Crystal record: Ta4WTiC6 (C2/m)

The starting structure is that of TaC (Fm-3m), with 1/6 of the Ta replaced by W and 1/6 of the Ta replaced by Ti in one ordered arrangement.

The geometry is from PBE (GPAW, 550 eV cutoff) under symmetry constraints. Values from the machine-learned potential SevenNet-0 follow a separate relaxation.

Computing times, on virtual CPUs of a shared server
Method | k-points | One run
PBE (GPAW) | 7×7×6 | 3.1 min on 6 CPUs
r2SCAN+rVV10 (VASP) | 7×7×6 | not given
SevenNet-0 | n/a | under 1 s on 1 CPU
One run is the wall time to compute the 12-atom cell from scratch, at fixed geometry with those k-points, plus any analysis of its bands, orbitals and charges, which differs between methods.

The density of states is a broadened average over interpolated bands, and can be 20% or more from the value at the Fermi level itself. The formation energy's elemental references include diamond-cubic C.

The crystal is monoclinic (C2/m). Its primitive cell in extended XYZ format, in Å:
12
Lattice="2.718 -4.7075 -0.0006 2.718 4.7075 -0.0006 -1.8131 0 5.1262" pbc="T T T"
C 0.003 1.557 3.841
C 3.62 1.557 1.284
C 0.003 -1.557 3.841
C 0.921 0 1.262
C 3.62 -1.557 1.284
C 2.702 0 3.863
Ti 2.718 0 -0.001
Ta 2.718 -3.143 -0.001
Ta 1.811 1.545 2.562
Ta 2.718 3.143 -0.001
Ta 1.811 -1.545 2.562
W -0.907 0 2.563

Property | Method and value
Formation energy (eV/atom) | PBE gives −0.596, SevenNet-0 gives −0.575
Volume per atom (Å³) | PBE gives 10.93, SevenNet-0 gives 10.96
Bulk modulus (GPa) | SevenNet-0 gives 312
Density of states within 0.4 eV of E_F (states/eV per atom) | PBE gives 0.34

It has no band gap in PBE.

At 0 K, SevenNet-0 finds no imaginary vibration at the zone centre.